Relaxed structures: CdO

Films of CdO with (110) faces were cut to different thicknesses. Each has the bulk's composition, and bare surfaces. The in-plane lattice was held at the bulk's, and all atoms relaxed.

The (110) surface of CdO (F-43m), 5.5 Å film, relaxed in PBE (VASP):
6
Lattice="5.1544 0 0 0 3.6447 0 0 0 16.6447" pbc="T T F"
O 1.38 0 6.5
Cd 2.416 1.822 6.691
Cd 0.055 0 8.322
O 3.95 1.822 8.322
Cd 2.416 1.822 9.953
O 1.38 0 10.145

The (110) surface of CdO (F-43m), 7.3 Å film, relaxed in PBE (VASP):
8
Lattice="5.1544 0 0 0 3.6447 0 0 0 18.467" pbc="T T F"
O 1.373 0 6.48
Cd 2.401 1.822 6.76
Cd 0.032 0 8.242
O 3.926 1.822 8.354
O 1.348 0 10.113
Cd 2.609 1.822 10.225
Cd 4.978 0 11.707
O 3.95 1.822 11.987

The (110) surface of CdO (F-43m), 9.1 Å film, relaxed in PBE (VASP):
10
Lattice="5.1544 0 0 0 3.6447 0 0 0 20.2894" pbc="T T F"
O 1.353 0 6.491
Cd 2.384 1.822 6.73
Cd 0.037 0 8.287
O 3.921 1.822 8.319
O 1.325 0 10.145
Cd 2.614 1.822 10.145
Cd 0.037 0 12.002
O 3.921 1.822 11.97
Cd 2.384 1.822 13.559
O 1.353 0 13.799

The (110) surface of CdO (F-43m), 10.9 Å film, relaxed in PBE (VASP):
12
Lattice="5.1544 0 0 0 3.6447 0 0 0 22.1117" pbc="T T F"
O 1.348 0 6.484
Cd 2.376 1.822 6.744
Cd 0.022 0 8.268
O 3.909 1.822 8.333
O 1.326 0 10.117
Cd 2.616 1.822 10.182
Cd 0.039 0 11.93
O 3.904 1.822 11.995
O 1.332 0 13.779
Cd 2.599 1.822 13.843
Cd 4.953 0 15.368
O 3.925 1.822 15.627
